Relaxed structures: SrMg2P2

Superlattices of SrMg2P2 and SrMg2As2 were built with (110) interfaces. Each has n planes of P and then n of As, and n was varied. Indices refer to the conventional cell of the ordered crystal (I4/mmm). Each stands free: its atoms and lattice relaxed, so the two kinds of layer share one in-plane lattice. The two pure crystals are given unstrained, in the same structure.

SrMg2AsP (Cmmm), 1 + 1 superlattice, relaxed in PBEsol (VASP):
{"group": "Cmmm", "cell": {"a": 5.911, "b": 13.13, "c": 5.914}, "sites": [["As", "4i", 0, 0.3731, 0], ["Mg", "8m", 0.25, 0.25, 0.2533], ["P", "4j", 0, 0.133, 0.5], ["Sr", "2a", 0, 0, 0], ["Sr", "2c", 0, 0.5, 0.5]]}

SrMg2AsP (Cmmm), 1 + 1 superlattice, relaxed in r2SCAN (VASP):
{"group": "Cmmm", "cell": {"a": 5.939, "b": 13.333, "c": 5.943}, "sites": [["As", "4i", 0, 0.369, 0], ["Mg", "8m", 0.25, 0.25, 0.2534], ["P", "4j", 0, 0.137, 0.5], ["Sr", "2a", 0, 0, 0], ["Sr", "2c", 0, 0.5, 0.5]]}

SrMg2AsP (Cmme), 2 + 2 superlattice, unstable to distortion according to a learned potential, relaxed in PBEsol (VASP):
{"group": "Cmme", "cell": {"a": 5.915, "b": 13.121, "c": 11.821}, "sites": [["As", "8m", 0, 0.1231, 0.373], ["Mg", "4a", 0.25, 0, 0], ["Mg", "4b", 0.25, 0, 0.5], ["Mg", "8l", 0.25, 0, 0.2468], ["P", "8m", 0, 0.1172, 0.8771], ["Sr", "4g", 0, 0.25, 0.1183], ["Sr", "4g", 0, 0.25, 0.6322]]}

SrMg2AsP (Cmme), 2 + 2 superlattice, unstable to distortion according to a learned potential, relaxed in r2SCAN (VASP):
{"group": "Cmme", "cell": {"a": 5.943, "b": 13.323, "c": 11.88}, "sites": [["As", "8m", 0, 0.1188, 0.3729], ["Mg", "4a", 0.25, 0, 0], ["Mg", "4b", 0.25, 0, 0.5], ["Mg", "8l", 0.25, 0, 0.2466], ["P", "8m", 0, 0.1135, 0.8771], ["Sr", "4g", 0, 0.25, 0.119], ["Sr", "4g", 0, 0.25, 0.6309]]}

SrMg2As2 (I4/mmm), unstable to distortion according to a learned potential, relaxed in PBEsol (VASP):
{"group": "I4/mmm", "cell": {"a": 4.229, "c": 13.317}, "sites": [["As", "4e", 0, 0, 0.372], ["Mg", "4d", 0, 0.5, 0.25], ["Sr", "2a", 0, 0, 0]]}

SrMg2As2 (I4/mmm), unstable to distortion according to a learned potential, relaxed in r2SCAN (VASP):
{"group": "I4/mmm", "cell": {"a": 4.248, "c": 13.521}, "sites": [["As", "4e", 0, 0, 0.3678], ["Mg", "4d", 0, 0.5, 0.25], ["Sr", "2a", 0, 0, 0]]}
